Crystal record: ZnHgGe2O6 (R3)

ZnHgGe2O6 was derived from ZnPbO3 (R3c) by replacing 50% of the Zn by Hg in an ordered pattern, then replacing Pb by Ge.

How was it computed?
Our DFT code relaxed the cell in r2SCAN, with our DFT code's soft PAW datasets, plane waves to 500 eV, Gaussian smearing of 0.02 eV. That geometry also served for G0W0@r2SCAN (VASP). A copy was also relaxed with PBEsol (our DFT code).

Computing times, on virtual CPUs of a shared AMD EPYC server
Method | k-points | One run
r2SCAN (our DFT code) | 6×6×6 | 53 s on 1 CPU
PBEsol (our DFT code) | 6×6×6 | 30 s on 1 CPU
mBJ (VASP) | 6×6×6 | not given
mTASK (VASP) | 6×6×6 | not given
HSE06 (VASP) | 3×3×3 | not given
HSE12+SOC (our DFT code) | 3×3×3 | 2.1 min on 2 CPUs
G0W0@r2SCAN (VASP) | 4×4×4 | not given
QSGW (VASP) | 2×2×2 | not given
One run is the wall time to compute the 10-atom cell from scratch, at fixed geometry with those k-points, plus any analysis of its bands, orbitals and charges, which differs between methods. Semilocal runs correct the energies, forces and stresses of HSE12+SOC (our DFT code) for a coarse k-mesh, and a single run's time leaves them out.

The G0W0@r2SCAN gap is rough, as its basis and k-mesh aren't fully converged. Spin-orbit coupling is left out of the properties listed below, though the crystal holds Hg.

What does the calculation predict?
Property | r2SCAN | G0W0@r2SCAN | PBEsol
Band gap (eV) | 1.35 | 2.48 | 0.63
Formation energy (eV/atom) | −1.365 | n/a | −1.296
Volume per atom (Å³) | 10.13 | n/a | 10.20
Bulk modulus (GPa) | n/a | n/a | 190
Harmonic-mean electron mass (m_e) | 0.185 | n/a | 0.150

In r2SCAN the gap is direct; the valence edge is mainly O p; the conduction edge is mainly O s and Ge s. QSGW tends to overestimate gaps. The self-consistent QSGW in the program VASP gives a band gap of 3.41 eV.

What is known of its stability?
At 0 K, r2SCAN finds no imaginary vibration at the zone centre.

Where are the atoms?
data_ZnHgGe2O6
_symmetry_space_group_name_H-M 'R3'
_symmetry_Int_Tables_number 146
_cell_length_a 5.168
_cell_length_b 5.168
_cell_length_c 13.142
_cell_angle_alpha 90
_cell_angle_beta 90
_cell_angle_gamma 120
loop_
_atom_site_label
_atom_site_fract_x
_atom_site_fract_y
_atom_site_fract_z
O1 0.0107 0.425 0.2652
O2 0.2809 0.3321 0.0945
Hg1 0 0 0.2544
Zn1 0 0 0.7291
Ge1 0 0 0.0093
Ge2 0 0 0.5042